Relaxed structures from a DFT study of Ru on W's site in WS2 (P63/mmc)

They can include metastable forms and reference structures, such as a clean host or a free molecule. Learned potentials proposed many of the starting structures, and made any amorphous part.

A periodic cell (RuS76W37, charge +1, atomic moments summing to 0.9 μB), relaxed in r2SCAN+rVV10:
114
Lattice="-11.0967 -8.2372 0 -12.6819 5.4914 0 -6.341 0 -12.4942" pbc="T T T"
S -15.906 -7.316 -10.887
S -23.771 -4.574 -10.931
S -20.592 -4.581 -10.928
S -14.28 -4.582 -10.928
S -17.436 -4.514 -10.942
S -25.375 -1.834 -10.934
S -22.2 -1.833 -10.933
S -19.026 -1.807 -10.934
S -15.845 -1.807 -10.935
S -12.679 -1.831 -10.932
S -9.519 -1.834 -10.944
S -23.785 0.914 -10.931
S -20.617 0.912 -10.933
S -17.429 0.918 -10.935
S -14.256 0.922 -10.932
S -11.082 0.913 -10.934
S -7.868 0.922 -10.886
S -19.022 3.634 -10.937
S -15.842 3.66 -10.944
W -14.276 -6.42 -9.371
Ru -17.435 -6.261 -9.371
W -25.363 -3.661 -9.371
W -22.184 -3.662 -9.371
W -12.69 -3.663 -9.371
W -19.008 -3.629 -9.371
W -15.863 -3.63 -9.371
W -7.924 -0.971 -9.371
W -23.787 -0.917 -9.371
W -20.619 -0.912 -9.371
W -17.434 -0.902 -9.371
W -14.258 -0.907 -9.371
W -11.093 -0.916 -9.371
W -22.199 1.833 -9.371
W -19.022 1.817 -9.371
W -15.845 1.838 -9.371
W -12.669 1.834 -9.371
W -9.5 1.818 -9.371
W -17.437 4.521 -9.371
S -15.906 -7.316 -7.855
S -7.868 0.922 -7.856
S -20.592 -4.581 -7.814
S -14.28 -4.582 -7.814
S -11.103 -4.578 -7.811
S -17.436 -4.514 -7.8
S -25.375 -1.834 -7.808
S -22.2 -1.833 -7.809
S -19.026 -1.807 -7.807
S -15.845 -1.807 -7.807
S -12.68 -1.832 -7.81
S -9.519 -1.834 -7.798
S -20.617 0.912 -7.809
S -17.429 0.918 -7.807
S -14.256 0.922 -7.81
S -11.082 0.913 -7.808
S -19.022 3.634 -7.805
S -15.842 3.66 -7.798
S -12.674 3.663 -7.811
S -17.437 -6.406 -4.682
S -14.268 -6.407 -4.685
S -11.096 -6.406 -4.685
S -22.192 -3.661 -4.684
S -19.021 -3.66 -4.683
S -15.852 -3.66 -4.683
S -12.683 -3.661 -4.685
S -9.511 -3.661 -4.684
S -20.607 -0.915 -4.684
S -17.437 -0.915 -4.683
S -14.267 -0.915 -4.684
S -11.096 -0.915 -4.685
S -7.925 -0.914 -4.685
S -4.755 -0.914 -4.684
S -19.023 1.83 -4.683
S -15.852 1.831 -4.683
S -12.681 1.831 -4.684
S -9.509 1.83 -4.685
S -14.266 4.576 -4.684
W -12.681 -7.321 -3.125
W -20.607 -4.576 -3.124
W -17.437 -4.576 -3.122
W -14.266 -4.576 -3.123
W -11.096 -4.575 -3.125
W -7.926 -4.576 -3.123
W -22.193 -1.83 -3.125
W -19.022 -1.83 -3.122
W -15.852 -1.83 -3.122
W -12.681 -1.83 -3.125
W -9.511 -1.83 -3.125
W -6.34 -1.83 -3.124
W -17.437 0.916 -3.123
W -14.266 0.916 -3.124
W -11.095 0.916 -3.124
W -7.925 0.916 -3.123
W -4.755 0.916 -3.122
W -15.852 3.662 -3.123
W -12.681 3.661 -3.123
S -14.265 -6.407 -1.562
S -11.096 -6.406 -1.565
S -22.192 -3.66 -1.563
S -19.023 -3.661 -1.562
S -15.851 -3.661 -1.562
S -12.681 -3.66 -1.564
S -9.512 -3.66 -1.564
S -6.341 -3.661 -1.563
S -20.609 -0.916 -1.562
S -17.437 -0.915 -1.562
S -14.266 -0.915 -1.563
S -11.096 -0.915 -1.564
S -7.926 -0.915 -1.563
S -4.755 -0.915 -1.563
S -15.852 1.831 -1.563
S -12.681 1.83 -1.564
S -9.511 1.831 -1.563
S -6.34 1.831 -1.562
S -14.266 4.578 -1.563

A periodic cell (RuS36W17, charge -2), relaxed in r2SCAN+rVV10:
54
Lattice="9.5115 0 0 4.7557 8.2372 0 0 0 12.4942" pbc="T T T"
S 1.655 0.83 1.518
S 9.495 3.829 1.47
S 7.948 6.427 1.535
S 4.818 0.93 1.586
S 6.359 3.627 1.606
S 3.183 3.668 1.565
S 4.738 6.399 1.605
S 11.137 6.485 1.573
S 8.12 1.007 1.808
Ru 9.895 2.116 2.945
W 3.166 1.781 3.099
W 4.759 4.559 3.141
W 7.912 4.644 3.126
W 11.057 4.633 3.086
W 6.365 7.233 3.136
W 9.512 7.33 3.132
W 6.357 1.81 3.203
W 12.685 7.303 3.21
S 1.538 0.888 4.622
S 3.135 3.646 4.647
S 9.503 3.699 4.641
S 4.724 0.919 4.697
S 6.368 3.661 4.701
S 4.77 6.381 4.714
S 7.952 6.424 4.723
S 11.074 6.393 4.704
S 7.774 0.804 4.899
S 3.173 1.83 7.795
S 6.349 1.828 7.789
S 9.517 1.832 7.796
S 4.76 4.576 7.799
S 7.931 4.575 7.797
S 11.102 4.577 7.795
S 6.345 7.327 7.792
S 9.517 7.327 7.792
S 12.684 7.33 7.788
W 1.595 0.92 9.358
W 4.768 0.922 9.355
W 7.936 0.92 9.355
W 3.179 3.665 9.358
W 6.351 3.663 9.36
W 9.524 3.668 9.359
W 4.764 6.416 9.357
W 7.934 6.415 9.355
W 11.108 6.414 9.355
S 3.176 1.83 10.921
S 6.347 1.828 10.92
S 9.516 1.833 10.92
S 4.761 4.578 10.917
S 7.93 4.579 10.915
S 11.103 4.58 10.918
S 6.344 7.323 10.918
S 9.518 7.323 10.915
S 12.686 7.324 10.918

A periodic cell (RuS36W17), relaxed in r2SCAN+rVV10:
54
Lattice="9.5115 0 0 4.7557 8.2372 0 0 0 12.4942" pbc="T T T"
S 1.642 0.879 1.478
S 4.752 0.919 1.516
S 7.862 0.909 1.47
S 4.757 6.387 1.506
S 7.947 6.382 1.534
S 11.073 6.379 1.54
S 9.504 3.629 1.611
S 3.134 3.67 1.561
S 6.36 3.681 1.555
Ru 9.509 1.679 2.877
W 6.352 7.315 3.048
W 12.67 7.334 3.044
W 3.171 1.819 3.092
W 6.313 1.833 3.084
W 4.744 4.574 3.095
W 7.937 4.588 3.147
W 9.504 7.333 3.094
W 11.053 4.581 3.157
S 7.984 0.979 4.534
S 1.544 0.954 4.556
S 4.751 6.437 4.616
S 11.117 6.462 4.643
S 4.756 0.914 4.655
S 3.162 3.657 4.665
S 6.337 3.656 4.663
S 7.919 6.448 4.663
S 9.507 3.971 4.88
S 3.174 1.824 7.782
S 6.346 1.824 7.783
S 9.515 1.824 7.783
S 4.759 4.571 7.784
S 7.926 4.57 7.782
S 11.102 4.571 7.781
S 6.344 7.317 7.783
S 9.516 7.316 7.782
S 12.687 7.318 7.784
W 1.595 0.915 9.342
W 4.766 0.913 9.341
W 7.937 0.915 9.343
W 3.18 3.66 9.342
W 6.35 3.659 9.343
W 9.521 3.662 9.337
W 4.766 6.406 9.342
W 7.936 6.404 9.339
W 11.106 6.405 9.34
S 3.176 1.824 10.898
S 6.345 1.823 10.899
S 9.516 1.827 10.899
S 4.759 4.569 10.9
S 7.932 4.569 10.898
S 11.099 4.569 10.897
S 6.347 7.314 10.899
S 9.515 7.312 10.898
S 12.685 7.314 10.899

A periodic cell (RuS76W37, charge -1, atomic moments summing to 0.8 μB), relaxed in r2SCAN+rVV10:
114
Lattice="-11.0967 -8.2372 0 -12.6819 5.4914 0 -6.341 0 -12.4942" pbc="T T T"
S -15.717 -7.397 -11.023
S -23.79 -4.57 -10.931
S -14.321 -4.567 -10.912
S -20.659 -4.524 -10.922
S -25.338 -1.822 -10.929
S -22.204 -1.792 -10.925
S -19.044 -1.808 -10.927
S -15.887 -1.834 -10.916
S -12.703 -1.821 -10.923
S -9.523 -1.79 -10.929
S -23.8 0.949 -10.927
S -17.461 0.93 -10.928
S -14.28 0.912 -10.93
S -11.119 0.931 -10.945
S -20.629 0.952 -10.93
S -7.917 1.003 -10.884
S -15.83 3.637 -10.942
S -19.044 3.695 -10.93
S -17.502 -4.659 -10.813
Ru -17.204 -6.652 -9.451
W -14.263 -6.436 -9.376
W -25.36 -3.662 -9.372
W -12.712 -3.652 -9.364
W -22.228 -3.625 -9.362
W -23.78 -0.882 -9.365
W -20.616 -0.874 -9.363
W -17.461 -0.896 -9.358
W -14.289 -0.91 -9.364
W -11.112 -0.89 -9.365
W -7.95 -0.849 -9.372
W -15.861 1.827 -9.37
W -12.692 1.831 -9.367
W -22.21 1.869 -9.366
W -19.038 1.862 -9.371
W -9.603 1.913 -9.357
W -17.395 4.578 -9.39
W -15.917 -3.653 -9.345
W -19.122 -3.607 -9.334
S -7.906 1.026 -7.866
S -15.778 -7.37 -7.793
S -14.314 -4.58 -7.814
S -20.675 -4.529 -7.784
S -17.504 -4.517 -7.76
S -11.117 -4.543 -7.803
S -25.351 -1.824 -7.813
S -22.208 -1.789 -7.802
S -19.051 -1.783 -7.779
S -15.88 -1.818 -7.798
S -12.702 -1.821 -7.807
S -9.516 -1.784 -7.805
S -17.461 0.941 -7.806
S -14.283 0.917 -7.804
S -11.124 0.928 -7.782
S -20.626 0.958 -7.804
S -19.036 3.708 -7.825
S -15.843 3.651 -7.812
S -12.703 3.669 -7.803
S -17.435 -6.407 -4.687
S -14.266 -6.406 -4.683
S -11.096 -6.406 -4.683
S -22.193 -3.66 -4.685
S -19.021 -3.661 -4.688
S -15.851 -3.662 -4.687
S -12.683 -3.661 -4.684
S -9.512 -3.659 -4.684
S -20.608 -0.914 -4.685
S -17.436 -0.914 -4.686
S -14.266 -0.916 -4.684
S -11.097 -0.916 -4.685
S -7.926 -0.913 -4.687
S -4.754 -0.915 -4.683
S -19.023 1.833 -4.685
S -15.852 1.832 -4.683
S -12.682 1.831 -4.684
S -9.509 1.829 -4.688
S -14.267 4.577 -4.683
W -12.681 -7.321 -3.12
W -20.607 -4.577 -3.125
W -17.437 -4.576 -3.125
W -14.268 -4.576 -3.12
W -11.097 -4.576 -3.121
W -7.927 -4.575 -3.123
W -22.193 -1.83 -3.122
W -19.023 -1.831 -3.125
W -15.853 -1.832 -3.123
W -12.682 -1.832 -3.121
W -9.511 -1.829 -3.122
W -6.341 -1.829 -3.122
W -17.439 0.916 -3.122
W -14.267 0.915 -3.122
W -11.096 0.916 -3.124
W -7.925 0.915 -3.124
W -4.755 0.916 -3.121
W -15.852 3.662 -3.12
W -12.683 3.661 -3.123
S -14.265 -6.406 -1.558
S -11.094 -6.406 -1.558
S -22.191 -3.663 -1.563
S -19.022 -3.66 -1.563
S -15.853 -3.66 -1.559
S -12.68 -3.661 -1.557
S -9.512 -3.66 -1.558
S -6.342 -3.659 -1.56
S -20.605 -0.914 -1.562
S -17.437 -0.914 -1.562
S -14.267 -0.915 -1.56
S -11.096 -0.914 -1.559
S -7.926 -0.914 -1.56
S -4.755 -0.914 -1.558
S -15.852 1.831 -1.56
S -12.681 1.831 -1.56
S -9.51 1.83 -1.562
S -6.34 1.832 -1.56
S -14.265 4.578 -1.557

A periodic cell (RuS36W17, charge +2), relaxed in HSE06:
54
Lattice="9.5115 0 0 4.7557 8.2372 0 0 0 12.4942" pbc="T T T"
S 1.567 0.92 1.6
S 4.756 0.912 1.575
S 7.951 0.929 1.599
S 9.506 3.649 1.596
S 3.166 3.657 1.576
S 6.348 3.658 1.576
S 4.758 6.414 1.576
S 7.933 6.412 1.556
S 11.094 6.41 1.57
W 3.167 1.816 3.126
W 6.338 1.816 3.126
Ru 9.511 1.831 3.124
W 4.752 4.571 3.124
W 7.927 4.594 3.124
W 11.084 4.58 3.122
W 6.359 7.311 3.124
W 9.508 7.318 3.124
W 12.668 7.322 3.123
S 7.952 0.927 4.65
S 9.508 3.645 4.648
S 1.569 0.918 4.651
S 4.756 0.911 4.675
S 3.164 3.659 4.671
S 6.349 3.658 4.673
S 4.757 6.412 4.672
S 7.934 6.41 4.692
S 11.094 6.408 4.676
S 3.17 1.829 7.824
S 6.34 1.829 7.824
S 9.511 1.831 7.825
S 4.755 4.577 7.825
S 7.927 4.576 7.823
S 11.095 4.576 7.823
S 6.341 7.323 7.824
S 9.51 7.323 7.824
S 12.681 7.323 7.823
W 1.59 0.92 9.371
W 4.76 0.92 9.372
W 7.93 0.92 9.371
W 3.174 3.666 9.371
W 6.346 3.666 9.37
W 9.516 3.666 9.37
W 4.76 6.413 9.371
W 7.931 6.412 9.371
W 11.1 6.412 9.37
S 3.169 1.83 10.919
S 6.341 1.831 10.919
S 9.511 1.831 10.916
S 4.755 4.576 10.917
S 7.926 4.577 10.918
S 11.095 4.577 10.918
S 6.341 7.324 10.919
S 9.511 7.321 10.918
S 12.68 7.323 10.918

A periodic cell (RuS36W17, charge +1, net moment 1 μB), relaxed in HSE06:
54
Lattice="9.5115 0 0 4.7557 8.2372 0 0 0 12.4942" pbc="T T T"
S 1.52 0.918 1.626
S 4.753 0.919 1.577
S 7.995 0.924 1.626
S 3.156 3.643 1.58
S 6.362 3.643 1.58
S 9.512 3.72 1.569
S 4.755 6.367 1.568
S 7.932 6.42 1.556
S 11.093 6.424 1.565
W 3.154 1.807 3.124
W 6.349 1.808 3.124
Ru 9.509 1.972 3.124
W 4.754 4.544 3.124
W 7.941 4.607 3.124
W 11.079 4.599 3.123
W 6.331 7.256 3.124
W 9.506 7.329 3.124
W 12.69 7.267 3.123
S 1.521 0.917 4.622
S 7.995 0.923 4.621
S 4.754 0.918 4.671
S 3.156 3.643 4.667
S 6.362 3.643 4.668
S 9.513 3.719 4.678
S 4.755 6.366 4.679
S 7.933 6.42 4.691
S 11.094 6.423 4.682
S 3.169 1.827 7.823
S 6.341 1.827 7.823
S 9.511 1.829 7.824
S 4.755 4.572 7.824
S 7.925 4.574 7.824
S 11.096 4.574 7.823
S 6.34 7.321 7.823
S 9.511 7.321 7.824
S 12.682 7.32 7.823
W 1.589 0.918 9.371
W 4.76 0.918 9.371
W 7.931 0.918 9.371
W 3.174 3.662 9.371
W 6.345 3.662 9.371
W 9.516 3.663 9.371
W 4.76 6.409 9.371
W 7.93 6.41 9.371
W 11.101 6.41 9.371
S 3.169 1.827 10.92
S 6.341 1.827 10.919
S 9.511 1.829 10.918
S 4.755 4.572 10.918
S 7.926 4.574 10.918
S 11.096 4.574 10.918
S 6.34 7.32 10.919
S 9.511 7.32 10.918
S 12.682 7.32 10.919

A periodic cell (RuS36W17), relaxed in HSE06:
54
Lattice="9.5115 0 0 4.7557 8.2372 0 0 0 12.4942" pbc="T T T"
S 9.526 3.793 1.539
S 4.764 0.934 1.579
S 3.154 3.636 1.585
S 6.388 3.635 1.586
S 4.769 6.319 1.558
S 7.936 6.443 1.557
S 11.109 6.45 1.557
S 1.477 0.925 1.656
S 8.063 0.925 1.659
W 3.151 1.804 3.123
W 6.375 1.804 3.123
Ru 9.521 2.112 3.123
W 4.766 4.524 3.123
W 7.967 4.633 3.123
W 11.08 4.628 3.123
W 6.304 7.217 3.123
W 12.732 7.22 3.122
W 9.517 7.35 3.123
S 1.478 0.924 4.591
S 8.062 0.923 4.586
S 4.765 0.933 4.666
S 3.154 3.636 4.66
S 6.388 3.634 4.659
S 9.527 3.793 4.707
S 4.768 6.319 4.687
S 7.936 6.443 4.689
S 11.11 6.45 4.687
S 3.182 1.831 7.822
S 6.355 1.831 7.822
S 9.524 1.835 7.823
S 4.769 4.575 7.823
S 7.938 4.579 7.824
S 11.11 4.58 7.823
S 6.353 7.326 7.823
S 9.524 7.326 7.824
S 12.696 7.325 7.823
W 1.602 0.923 9.37
W 4.773 0.923 9.37
W 7.945 0.922 9.37
W 3.188 3.666 9.37
W 6.359 3.666 9.37
W 9.529 3.669 9.37
W 4.774 6.412 9.37
W 7.943 6.415 9.37
W 11.115 6.415 9.37
S 3.182 1.831 10.918
S 6.355 1.831 10.919
S 9.524 1.834 10.917
S 4.768 4.575 10.917
S 7.938 4.58 10.916
S 11.111 4.58 10.917
S 6.353 7.325 10.918
S 9.525 7.325 10.917
S 12.696 7.324 10.917

A periodic cell (RuS36W17, charge -1, net moment 1 μB), relaxed in HSE06:
54
Lattice="9.5115 0 0 4.7557 8.2372 0 0 0 12.4942" pbc="T T T"
S 4.777 0.911 1.538
S 9.524 3.792 1.528
S 3.164 3.635 1.587
S 6.379 3.636 1.588
S 4.773 6.334 1.561
S 7.935 6.439 1.565
S 11.108 6.436 1.563
S 8.039 0.928 1.661
S 1.482 0.955 1.671
W 3.223 1.792 3.122
W 6.328 1.796 3.124
Ru 9.484 2.102 3.123
W 4.768 4.534 3.123
W 7.956 4.622 3.122
W 11.094 4.613 3.123
W 6.311 7.237 3.123
W 12.726 7.223 3.122
W 9.518 7.352 3.123
S 8.039 0.927 4.586
S 1.484 0.953 4.578
S 4.774 0.91 4.708
S 3.164 3.635 4.657
S 6.38 3.638 4.657
S 9.523 3.792 4.716
S 4.772 6.334 4.684
S 7.935 6.439 4.681
S 11.109 6.436 4.682
S 3.183 1.832 7.82
S 6.356 1.831 7.821
S 9.525 1.835 7.821
S 4.769 4.576 7.822
S 7.939 4.579 7.823
S 11.111 4.579 7.822
S 6.353 7.326 7.821
S 9.525 7.326 7.822
S 12.697 7.326 7.821
W 1.601 0.923 9.37
W 4.773 0.922 9.37
W 7.946 0.923 9.37
W 3.189 3.666 9.37
W 6.359 3.666 9.37
W 9.529 3.668 9.371
W 4.774 6.412 9.37
W 7.943 6.414 9.37
W 11.116 6.415 9.369
S 3.183 1.832 10.92
S 6.356 1.831 10.92
S 9.525 1.834 10.92
S 4.769 4.577 10.919
S 7.938 4.579 10.918
S 11.112 4.58 10.918
S 6.353 7.325 10.919
S 9.526 7.325 10.918
S 12.697 7.324 10.918

A periodic cell (RuS36W17, charge -2), relaxed in HSE06:
54
Lattice="9.5115 0 0 4.7557 8.2372 0 0 0 12.4942" pbc="T T T"
S 9.442 3.872 1.359
S 6.243 3.678 1.529
S 7.931 6.44 1.545
S 1.622 0.837 1.632
S 4.763 0.896 1.563
S 3.107 3.611 1.571
S 4.762 6.444 1.611
S 11.137 6.446 1.555
S 8.006 1.071 1.689
W 7.841 4.579 3.017
W 11.013 4.561 3.041
W 3.165 1.747 3.148
W 6.27 1.892 3.114
W 4.696 4.568 3.107
W 9.535 7.294 3.106
W 12.665 7.367 3.133
W 6.433 7.281 3.182
Ru 9.725 1.378 3.338
S 9.453 3.495 4.446
S 3.083 3.648 4.629
S 6.293 3.698 4.637
S 11.104 6.359 4.635
S 4.797 0.884 4.684
S 7.893 0.94 4.683
S 8.001 6.307 4.666
S 4.738 6.391 4.671
S 1.799 0.762 4.837
S 3.17 1.826 7.83
S 6.336 1.826 7.83
S 9.507 1.826 7.825
S 4.748 4.571 7.827
S 7.922 4.567 7.828
S 11.088 4.57 7.827
S 6.337 7.31 7.83
S 9.508 7.316 7.83
S 12.675 7.317 7.827
W 1.585 0.912 9.374
W 4.757 0.914 9.38
W 7.927 0.914 9.377
W 3.167 3.66 9.377
W 6.339 3.659 9.378
W 9.51 3.659 9.381
W 4.752 6.405 9.377
W 7.925 6.401 9.379
W 11.097 6.403 9.38
S 3.164 1.824 10.928
S 6.34 1.824 10.93
S 9.508 1.823 10.928
S 4.747 4.572 10.927
S 7.92 4.569 10.93
S 11.091 4.57 10.931
S 6.335 7.316 10.926
S 9.507 7.313 10.928
S 12.677 7.319 10.929

A periodic cell (RuS36W17, charge -1, net moment 1 μB), relaxed in HSE06:
54
Lattice="9.5115 0 0 4.7557 8.2372 0 0 0 12.4942" pbc="T T T"
S 4.777 0.885 1.549
S 6.256 3.686 1.542
S 9.457 3.706 1.509
S 7.943 6.395 1.548
S 1.675 0.836 1.564
S 7.973 1.01 1.644
S 3.119 3.628 1.576
S 4.749 6.438 1.589
S 11.113 6.406 1.567
W 3.184 1.758 3.122
W 6.266 1.891 3.108
W 4.702 4.577 3.111
W 7.824 4.57 3.08
W 11.036 4.557 3.092
W 6.407 7.294 3.138
W 9.529 7.293 3.111
W 12.665 7.352 3.118
Ru 9.751 1.552 3.195
S 9.458 3.539 4.542
S 7.953 0.987 4.606
S 3.111 3.641 4.642
S 11.104 6.383 4.65
S 1.736 0.805 4.748
S 4.791 0.885 4.68
S 6.275 3.691 4.66
S 7.965 6.347 4.67
S 4.739 6.418 4.656
S 3.164 1.824 7.818
S 6.333 1.824 7.817
S 9.504 1.823 7.816
S 4.745 4.569 7.817
S 7.918 4.566 7.817
S 11.085 4.567 7.816
S 6.333 7.311 7.818
S 9.504 7.314 7.818
S 12.672 7.315 7.815
W 1.582 0.911 9.364
W 4.754 0.912 9.366
W 7.923 0.912 9.365
W 3.164 3.658 9.366
W 6.336 3.657 9.365
W 9.507 3.656 9.367
W 4.75 6.404 9.364
W 7.923 6.4 9.366
W 11.093 6.402 9.366
S 3.162 1.822 10.913
S 6.334 1.822 10.915
S 9.504 1.82 10.914
S 4.744 4.57 10.913
S 7.918 4.566 10.916
S 11.086 4.567 10.917
S 6.332 7.312 10.912
S 9.504 7.312 10.913
S 12.673 7.316 10.915

A periodic cell (RuS36W17), relaxed in HSE06:
54
Lattice="9.5115 0 0 4.7557 8.2372 0 0 0 12.4942" pbc="T T T"
S 4.765 0.911 1.555
S 7.946 0.911 1.603
S 1.524 0.961 1.647
S 3.193 3.664 1.577
S 6.379 3.654 1.582
S 9.533 3.701 1.581
S 4.774 6.393 1.572
S 7.945 6.426 1.561
S 11.103 6.418 1.567
W 3.218 1.833 3.123
W 6.332 1.809 3.123
Ru 9.429 1.924 3.122
W 4.783 4.564 3.123
W 7.956 4.61 3.123
W 11.133 4.6 3.123
W 6.353 7.286 3.123
W 9.517 7.333 3.123
W 12.692 7.277 3.123
S 7.946 0.91 4.643
S 1.526 0.96 4.6
S 4.764 0.91 4.691
S 3.193 3.664 4.668
S 6.379 3.654 4.664
S 9.533 3.701 4.664
S 4.774 6.392 4.673
S 7.945 6.426 4.685
S 11.104 6.417 4.679
S 3.184 1.836 7.822
S 6.356 1.836 7.822
S 9.526 1.837 7.822
S 4.771 4.582 7.823
S 7.941 4.582 7.823
S 11.112 4.582 7.822
S 6.355 7.329 7.822
S 9.526 7.328 7.823
S 12.697 7.329 7.822
W 1.603 0.926 9.37
W 4.774 0.926 9.37
W 7.946 0.926 9.37
W 3.19 3.67 9.37
W 6.36 3.671 9.37
W 9.531 3.671 9.37
W 4.775 6.417 9.37
W 7.945 6.417 9.37
W 11.116 6.417 9.37
S 3.184 1.836 10.919
S 6.356 1.836 10.919
S 9.526 1.836 10.918
S 4.771 4.582 10.918
S 7.941 4.582 10.918
S 11.112 4.582 10.918
S 6.355 7.329 10.919
S 9.527 7.328 10.917
S 12.697 7.328 10.918

A periodic cell (RuS36W17, charge +2), relaxed in DD-RSH-CAM:
54
Lattice="9.5115 0 0 4.7557 8.2372 0 0 0 12.4942" pbc="T T T"
S 1.566 0.921 1.6
S 4.757 0.913 1.573
S 7.954 0.931 1.599
S 9.506 3.649 1.595
S 3.167 3.657 1.572
S 6.347 3.658 1.572
S 4.758 6.414 1.572
S 7.934 6.412 1.553
S 11.094 6.41 1.568
W 3.167 1.818 3.126
W 6.338 1.818 3.126
Ru 9.512 1.832 3.124
W 4.752 4.572 3.124
W 7.925 4.594 3.124
W 11.086 4.579 3.122
W 6.357 7.309 3.124
W 9.508 7.318 3.124
W 12.67 7.32 3.122
S 7.955 0.928 4.649
S 9.508 3.645 4.648
S 1.568 0.919 4.652
S 4.757 0.912 4.677
S 3.165 3.66 4.675
S 6.349 3.658 4.677
S 4.757 6.412 4.676
S 7.935 6.41 4.695
S 11.095 6.408 4.678
S 3.17 1.829 7.822
S 6.339 1.828 7.822
S 9.511 1.831 7.823
S 4.754 4.576 7.823
S 7.927 4.576 7.821
S 11.094 4.576 7.82
S 6.341 7.322 7.821
S 9.509 7.322 7.822
S 12.681 7.322 7.821
W 1.59 0.92 9.371
W 4.76 0.919 9.372
W 7.93 0.92 9.371
W 3.174 3.666 9.371
W 6.347 3.665 9.37
W 9.515 3.666 9.37
W 4.76 6.413 9.372
W 7.931 6.412 9.371
W 11.1 6.412 9.37
S 3.168 1.83 10.921
S 6.34 1.83 10.921
S 9.511 1.831 10.919
S 4.755 4.576 10.919
S 7.926 4.577 10.92
S 11.094 4.577 10.92
S 6.341 7.323 10.921
S 9.51 7.321 10.92
S 12.679 7.323 10.92

A periodic cell (RuS36W17, charge +1, net moment 1 μB), relaxed in DD-RSH-CAM:
54
Lattice="9.5115 0 0 4.7557 8.2372 0 0 0 12.4942" pbc="T T T"
S 1.52 0.919 1.625
S 4.754 0.92 1.575
S 7.996 0.925 1.625
S 3.158 3.644 1.576
S 6.361 3.644 1.576
S 9.512 3.719 1.569
S 4.755 6.367 1.565
S 7.933 6.42 1.553
S 11.094 6.424 1.563
W 3.154 1.809 3.124
W 6.349 1.811 3.124
Ru 9.509 1.97 3.123
W 4.755 4.545 3.124
W 7.94 4.607 3.124
W 11.081 4.598 3.123
W 6.331 7.256 3.124
W 9.506 7.328 3.124
W 12.691 7.268 3.123
S 1.521 0.917 4.623
S 7.996 0.924 4.622
S 4.755 0.919 4.673
S 3.158 3.644 4.671
S 6.362 3.643 4.672
S 9.513 3.718 4.677
S 4.755 6.367 4.682
S 7.933 6.42 4.694
S 11.095 6.423 4.684
S 3.169 1.827 7.82
S 6.34 1.827 7.82
S 9.51 1.829 7.822
S 4.755 4.572 7.822
S 7.925 4.574 7.821
S 11.096 4.574 7.821
S 6.34 7.32 7.821
S 9.51 7.32 7.822
S 12.681 7.32 7.821
W 1.589 0.918 9.371
W 4.76 0.918 9.371
W 7.931 0.918 9.371
W 3.174 3.662 9.371
W 6.345 3.662 9.371
W 9.515 3.663 9.371
W 4.76 6.409 9.371
W 7.93 6.41 9.371
W 11.101 6.409 9.371
S 3.169 1.827 10.922
S 6.341 1.827 10.922
S 9.51 1.829 10.92
S 4.755 4.572 10.92
S 7.925 4.574 10.92
S 11.096 4.574 10.921
S 6.34 7.32 10.921
S 9.511 7.32 10.921
S 12.681 7.319 10.921

A periodic cell (RuS36W17), relaxed in DD-RSH-CAM:
54
Lattice="9.5115 0 0 4.7557 8.2372 0 0 0 12.4942" pbc="T T T"
S 9.527 3.791 1.54
S 4.764 0.934 1.578
S 3.156 3.637 1.582
S 6.388 3.635 1.583
S 4.769 6.321 1.556
S 7.937 6.442 1.554
S 11.109 6.449 1.555
S 1.477 0.926 1.654
S 8.063 0.926 1.657
W 3.151 1.807 3.123
W 6.375 1.806 3.123
Ru 9.521 2.108 3.123
W 4.766 4.526 3.123
W 7.966 4.632 3.123
W 11.082 4.627 3.123
W 6.306 7.218 3.123
W 12.73 7.222 3.121
W 9.517 7.348 3.123
S 1.479 0.925 4.593
S 8.062 0.924 4.588
S 4.765 0.933 4.667
S 3.156 3.636 4.664
S 6.388 3.635 4.663
S 9.527 3.791 4.706
S 4.768 6.322 4.688
S 7.937 6.442 4.691
S 11.111 6.449 4.69
S 3.181 1.831 7.819
S 6.355 1.831 7.819
S 9.523 1.834 7.821
S 4.768 4.575 7.821
S 7.937 4.579 7.821
S 11.11 4.579 7.821
S 6.352 7.325 7.82
S 9.524 7.326 7.821
S 12.696 7.325 7.82
W 1.601 0.923 9.37
W 4.773 0.922 9.37
W 7.945 0.922 9.37
W 3.188 3.666 9.37
W 6.359 3.666 9.37
W 9.529 3.669 9.37
W 4.774 6.412 9.37
W 7.943 6.415 9.37
W 11.115 6.415 9.37
S 3.182 1.831 10.921
S 6.355 1.83 10.921
S 9.524 1.834 10.92
S 4.768 4.574 10.919
S 7.937 4.579 10.919
S 11.11 4.579 10.919
S 6.352 7.325 10.92
S 9.525 7.325 10.919
S 12.696 7.324 10.92

A periodic cell (RuS36W17, charge -1, net moment 1 μB), relaxed in DD-RSH-CAM:
54
Lattice="9.5115 0 0 4.7557 8.2372 0 0 0 12.4942" pbc="T T T"
S 4.776 0.912 1.537
S 9.525 3.79 1.529
S 3.165 3.635 1.584
S 6.379 3.637 1.585
S 4.773 6.336 1.559
S 7.936 6.438 1.562
S 11.108 6.436 1.56
S 8.04 0.931 1.659
S 1.482 0.954 1.667
W 3.22 1.794 3.122
W 6.328 1.798 3.124
Ru 9.489 2.097 3.123
W 4.768 4.535 3.123
W 7.956 4.621 3.122
W 11.096 4.614 3.123
W 6.312 7.237 3.123
W 12.724 7.225 3.122
W 9.518 7.351 3.123
S 8.04 0.929 4.587
S 1.484 0.952 4.581
S 4.773 0.911 4.709
S 3.165 3.635 4.66
S 6.379 3.639 4.66
S 9.524 3.789 4.715
S 4.772 6.336 4.685
S 7.936 6.438 4.683
S 11.11 6.436 4.685
S 3.182 1.831 7.818
S 6.355 1.831 7.818
S 9.524 1.835 7.818
S 4.769 4.576 7.819
S 7.939 4.579 7.82
S 11.111 4.579 7.82
S 6.353 7.326 7.818
S 9.524 7.326 7.82
S 12.697 7.326 7.818
W 1.601 0.923 9.37
W 4.773 0.922 9.37
W 7.946 0.923 9.37
W 3.188 3.665 9.37
W 6.359 3.666 9.37
W 9.529 3.668 9.371
W 4.774 6.412 9.37
W 7.943 6.415 9.37
W 11.116 6.415 9.369
S 3.182 1.831 10.923
S 6.356 1.831 10.923
S 9.525 1.834 10.923
S 4.769 4.576 10.921
S 7.938 4.579 10.92
S 11.111 4.579 10.92
S 6.352 7.325 10.921
S 9.526 7.325 10.921
S 12.697 7.324 10.921
